Relaxed structures: V2TaMoC4

Films of V2TaMoC4 with (010) faces were cut to different thicknesses. Each has the bulk's composition, and bare surfaces. Indices refer to the conventional cell of the ordered crystal (C2/m). On the hexagonal axes of the simpler crystal in which Mo and Ta aren't told apart, (010) is of the type {11-20}. The in-plane lattice was held at the bulk's, and all atoms relaxed.

V2TaMoC4 (C2/m), relaxed in r2SCAN:
{"group": "C2/m", "cell": {"a": 10.006, "b": 3.027, "c": 5.294, "beta": 99.83}, "sites": [["C", "4i", 0.1315, 0, 0.8767], ["C", "4i", 0.1318, 0.5, 0.3767], ["Mo", "2b", 0, 0.5, 0], ["Ta", "2c", 0, 0, 0.5], ["V", "4i", 0.2438, 0, 0.237]]}

The (010) surface of V2TaMoC4 (C2/m), 4.5 Å film, relaxed in PBEsol:
24
Lattice="5.2539 0.0002 0 -1.7122 9.7948 0 0 0 16.0108" pbc="T T F"
C 1.723 1.275 6.469
C -0.036 3.608 6.468
C 3.578 6.187 6.468
C 1.818 8.52 6.469
Ta 1.771 4.897 6.589
Mo 0 0 6.679
V 3.505 2.48 6.714
V 0.037 7.315 6.714
Ta 2.627 0 8.005
C 4.384 1.288 8.005
V 0.858 2.434 8.005
C 2.605 3.654 8.005
Mo -0.856 4.897 8.005
C 0.937 6.141 8.005
V 2.684 7.361 8.005
C -0.842 8.507 8.005
Mo 0 0 9.332
V 3.505 2.48 9.297
V 0.037 7.315 9.297
Ta 1.771 4.897 9.421
C 1.723 1.275 9.541
C -0.036 3.608 9.542
C 3.578 6.187 9.542
C 1.818 8.52 9.541

The (010) surface of V2TaMoC4 (C2/m), 4.5 Å film, relaxed in r2SCAN:
24
Lattice="5.2944 0.0045 0 -1.7174 9.8577 0 0 0 16.0108" pbc="T T F"
C 1.736 1.279 6.473
C -0.031 3.632 6.461
C 3.608 6.231 6.461
C 1.841 8.584 6.473
Ta 1.789 4.931 6.588
Mo 0 0 6.676
V 3.546 2.512 6.719
V 0.031 7.35 6.719
Ta 2.647 0.002 8.005
C 4.419 1.297 8.005
V 0.869 2.442 8.005
C 2.621 3.691 8.005
Mo -0.859 4.929 8.005
C 0.956 6.171 8.005
V 2.708 7.42 8.005
C -0.842 8.565 8.005
Mo 0 0 9.334
V 3.546 2.512 9.292
V 0.031 7.35 9.292
Ta 1.789 4.931 9.423
C 1.736 1.279 9.538
C -0.031 3.632 9.55
C 3.608 6.231 9.55
C 1.841 8.584 9.538

The (010) surface of V2TaMoC4 (C2/m), 6.0 Å film, relaxed in PBEsol:
32
Lattice="5.2539 0.0002 0 -1.7122 9.7948 0 0 0 17.5161" pbc="T T F"
C 1.708 1.285 6.474
C -0.036 3.624 6.486
C 3.578 6.171 6.486
C 1.834 8.51 6.474
Ta 1.771 4.897 6.61
Mo 0 0 6.7
V 3.492 2.472 6.754
V 0.05 7.323 6.754
Ta 2.627 0 7.907
V 0.851 2.45 7.885
V 2.691 7.345 7.885
C 4.384 1.3 7.977
C 2.624 3.649 7.995
Mo -0.856 4.897 7.952
C 0.918 6.146 7.995
C -0.843 8.495 7.977
C 1.774 1.248 9.521
C 0.013 3.597 9.539
C 3.528 6.198 9.539
C 1.768 8.547 9.521
Mo 0 0 9.564
V 3.547 2.447 9.631
Ta 1.771 4.897 9.609
V -0.005 7.348 9.631
V 0.906 2.426 10.762
Mo -0.856 4.897 10.816
V 2.636 7.369 10.762
Ta 2.627 0 10.906
C 4.434 1.273 11.03
C 2.69 3.612 11.042
C 0.852 6.183 11.042
C -0.892 8.522 11.03

The (010) surface of V2TaMoC4 (C2/m), 6.0 Å film, relaxed in r2SCAN:
32
Lattice="5.2944 0.0045 0 -1.7174 9.8577 0 0 0 17.5161" pbc="T T F"
C 1.738 1.299 6.478
C -0.02 3.654 6.48
C 3.597 6.208 6.48
C 1.839 8.563 6.478
Ta 1.789 4.931 6.589
Mo 0 0 6.709
V 3.501 2.484 6.751
V 0.076 7.379 6.751
V 0.843 2.469 7.834
V 2.734 7.394 7.834
Ta 2.647 0.002 7.9
Mo -0.859 4.929 7.921
C 4.411 1.317 7.965
C 2.637 3.685 7.967
C 0.94 6.177 7.967
C -0.834 8.545 7.965
C 1.798 1.248 9.549
C 1.779 8.614 9.549
Mo 0 0 9.595
C 0.025 3.616 9.551
Ta 1.789 4.931 9.616
C 3.552 6.246 9.551
V 3.593 2.465 9.682
V -0.016 7.397 9.682
V 0.934 2.45 10.765
Mo -0.859 4.929 10.807
V 2.643 7.412 10.765
Ta 2.647 0.002 10.927
C 4.456 1.279 11.036
C 2.698 3.635 11.038
C 0.879 6.228 11.038
C -0.879 8.583 11.036

The (010) surface of V2TaMoC4 (C2/m), 7.5 Å film, relaxed in PBEsol:
40
Lattice="5.2539 0.0002 0 -1.7122 9.7948 0 0 0 19.0215" pbc="T T F"
C -0.043 3.612 6.438
C 3.585 6.183 6.438
C 1.729 1.282 6.452
C 1.813 8.513 6.452
Ta 1.771 4.897 6.605
Mo 0 0 6.688
V 3.51 2.475 6.736
V 0.032 7.32 6.736
Ta 2.627 0 7.944
C 4.388 1.287 7.986
V 0.847 2.45 7.963
C 2.63 3.625 8.002
Mo -0.856 4.897 7.974
C 0.911 6.17 8.002
V 2.694 7.345 7.963
C -0.846 8.508 7.986
Mo 0 0 9.511
C 1.749 1.271 9.511
V 3.505 2.478 9.511
C 0.01 3.594 9.511
Ta 1.771 4.897 9.511
C 3.531 6.201 9.511
V 0.036 7.317 9.511
C 1.793 8.524 9.511
C 4.388 1.287 11.035
C 2.63 3.625 11.02
Mo -0.856 4.897 11.047
C 0.911 6.17 11.02
C -0.846 8.508 11.035
Ta 2.627 0 11.077
V 0.847 2.45 11.058
V 2.694 7.345 11.058
Mo 0 0 12.334
V 3.51 2.475 12.286
V 0.032 7.32 12.286
Ta 1.771 4.897 12.417
C 1.729 1.282 12.57
C -0.043 3.612 12.583
C 3.585 6.183 12.583
C 1.813 8.513 12.57

The (010) surface of V2TaMoC4 (C2/m), 7.5 Å film, relaxed in r2SCAN:
40
Lattice="5.2944 0.0045 0 -1.7174 9.8577 0 0 0 19.0215" pbc="T T F"
C -0.032 3.637 6.431
C 3.609 6.225 6.431
C 1.741 1.288 6.452
C 1.836 8.575 6.452
Ta 1.789 4.931 6.595
Mo 0 0 6.67
V 3.545 2.501 6.725
V 0.032 7.361 6.725
Ta 2.647 0.002 7.93
V 0.857 2.457 7.934
Mo -0.859 4.929 7.949
V 2.72 7.405 7.934
C 4.42 1.298 7.967
C 2.652 3.656 7.987
C 0.925 6.206 7.987
C -0.843 8.564 7.967
Mo 0 0 9.511
C 1.768 1.27 9.511
V 3.539 2.51 9.511
C 0.015 3.621 9.511
Ta 1.789 4.931 9.511
C 3.562 6.241 9.511
V 0.038 7.352 9.511
C 1.809 8.592 9.511
C 2.652 3.656 11.034
C 0.925 6.206 11.034
Ta 2.647 0.002 11.091
C 4.42 1.298 11.055
V 0.857 2.457 11.088
Mo -0.859 4.929 11.073
V 2.72 7.405 11.088
C -0.843 8.564 11.055
V 3.545 2.501 12.296
V 0.032 7.361 12.296
Mo 0 0 12.351
Ta 1.789 4.931 12.427
C 1.741 1.288 12.57
C -0.032 3.637 12.591
C 3.609 6.225 12.591
C 1.836 8.575 12.57
